Relaxed structures: Sr2Pt2Cd

Films of Sr2Pt2Cd with (100) faces were cut to different thicknesses. Each has the bulk's composition, and bare surfaces. The in-plane lattice was held at the bulk's, and all atoms relaxed.

Sr2Pt2Cd (Immm), relaxed in PBE (CP2K):
{"group": "Immm", "cell": {"a": 4.585, "b": 6.061, "c": 9.274}, "sites": [["Cd", "2a", 0, 0, 0], ["Pt", "4h", 0, 0.2241, 0.5], ["Sr", "4j", 0, 0.5, 0.201]]}

The (100) surface of Sr2Pt2Cd (Immm), 4.5 Å film, relaxed in PBE (CP2K):
10
Lattice="9.2724 0 0 0 6.0594 0 0 0 15.2672" pbc="T T F"
Cd 4.636 3.03 5.832
Sr 2.361 0 6.29
Sr 6.911 0 6.29
Pt 0 1.701 7.301
Pt 0 4.359 7.301
Pt 4.636 1.329 7.966
Pt 4.636 4.73 7.966
Sr 2.275 3.03 8.977
Sr 6.998 3.03 8.977
Cd 0 0 9.435

The (100) surface of Sr2Pt2Cd (Immm), 6.8 Å film, relaxed in PBE (CP2K):
15
Lattice="9.2724 0 0 0 6.0594 0 0 0 17.5345" pbc="T T F"
Sr 2.561 0 6.336
Sr 6.711 0 6.336
Pt 0 1.702 6.64
Cd 4.636 3.03 6.553
Pt 0 4.357 6.64
Cd 0 0 8.767
Pt 4.636 1.299 8.767
Sr 1.87 3.03 8.767
Sr 7.403 3.03 8.767
Pt 4.636 4.761 8.767
Pt 0 1.702 10.895
Pt 0 4.357 10.895
Cd 4.636 3.03 10.981
Sr 2.561 0 11.199
Sr 6.711 0 11.199

The (100) surface of Sr2Pt2Cd (Immm), 9.1 Å film, relaxed in PBE (CP2K):
20
Lattice="9.2724 0 0 0 6.0594 0 0 0 19.8017" pbc="T T F"
Sr 2.523 0 6.327
Sr 6.75 0 6.327
Cd 4.636 3.03 6.392
Pt 0 1.693 6.789
Pt 0 4.366 6.789
Pt 4.636 1.316 8.583
Pt 4.636 4.744 8.583
Sr 1.878 3.03 8.802
Sr 7.395 3.03 8.802
Cd 0 0 8.954
Cd 4.636 3.03 10.848
Sr 2.759 0 11
Sr 6.514 0 11
Pt 0 1.714 11.218
Pt 0 4.345 11.218
Pt 4.636 1.337 13.013
Pt 4.636 4.723 13.013
Cd 0 0 13.409
Sr 2.113 3.03 13.475
Sr 7.159 3.03 13.475
